Relaxed structures: VNb2TaO8

Biaxial strain was applied to VNb2TaO8 in the (100) plane. Positive strain is tensile. Indices refer to the conventional cell of the ordered crystal (P2/m). The atoms and the rest of the lattice relaxed, so that the only stress is the imposed one.

VNb2TaO8 (P2/m), spin-polarized, relaxed in PBE (Quantum ESPRESSO) (doubtful):
{"group": "P2/m", "cell": {"a": 4.836, "b": 2.997, "c": 9.693, "beta": 90.04}, "sites": [["Nb", "2m", 0.0149, 0, 0.7654], ["O", "2m", 0.2976, 0, 0.901], ["O", "2m", 0.302, 0, 0.4008], ["O", "2n", 0.2038, 0.5, 0.6457], ["O", "2n", 0.2101, 0.5, 0.1483], ["Ta", "1h", 0.5, 0.5, 0.5], ["V", "1e", 0.5, 0.5, 0]]}

VNb2TaO8 (P2/m), -0.5% biaxial strain in the (100) plane, spin-polarized, relaxed in PBE (Quantum ESPRESSO) (doubtful):
{"group": "P2/m", "cell": {"a": 4.865, "b": 2.982, "c": 9.642, "beta": 90.08}, "sites": [["Nb", "2m", 0.0147, 0, 0.7653], ["O", "2m", 0.2988, 0, 0.9004], ["O", "2m", 0.3031, 0, 0.3994], ["O", "2n", 0.2026, 0.5, 0.6447], ["O", "2n", 0.2089, 0.5, 0.147], ["Ta", "1h", 0.5, 0.5, 0.5], ["V", "1e", 0.5, 0.5, 0]]}

VNb2TaO8 (P2/m), -1% biaxial strain in the (100) plane, spin-polarized, relaxed in PBE (Quantum ESPRESSO) (doubtful):
{"group": "P2/m", "cell": {"a": 4.893, "b": 2.967, "c": 9.593, "beta": 90.14}, "sites": [["Nb", "2m", 0.0145, 0, 0.7652], ["O", "2m", 0.3004, 0, 0.8995], ["O", "2m", 0.3041, 0, 0.3977], ["O", "2n", 0.2014, 0.5, 0.6436], ["O", "2n", 0.2074, 0.5, 0.1455], ["Ta", "1h", 0.5, 0.5, 0.5], ["V", "1e", 0.5, 0.5, 0]]}

VNb2TaO8 (P2/m), -1.5% biaxial strain in the (100) plane, spin-polarized, relaxed in PBE (Quantum ESPRESSO) (doubtful):
{"group": "P2/m", "cell": {"a": 4.92, "b": 2.952, "c": 9.545, "beta": 90.18}, "sites": [["Nb", "2m", 0.0143, 0, 0.7651], ["O", "2m", 0.3019, 0, 0.8987], ["O", "2m", 0.3052, 0, 0.396], ["O", "2n", 0.2001, 0.5, 0.6425], ["O", "2n", 0.2061, 0.5, 0.144], ["Ta", "1h", 0.5, 0.5, 0.5], ["V", "1e", 0.5, 0.5, 0]]}

VNb2TaO8 (P2/m), -1.5% biaxial strain in the (100) plane, other dimensions held, spin-polarized, relaxed in PBE (Quantum ESPRESSO) (doubtful):
{"group": "P2/m", "cell": {"a": 4.836, "b": 2.952, "c": 9.546, "beta": 90.05}, "sites": [["Nb", "2m", 0.0124, 0, 0.7648], ["O", "2m", 0.3006, 0, 0.9001], ["O", "2m", 0.3009, 0, 0.3967], ["O", "2n", 0.201, 0.5, 0.6438], ["O", "2n", 0.21, 0.5, 0.1451], ["Ta", "1h", 0.5, 0.5, 0.5], ["V", "1e", 0.5, 0.5, 0]]}
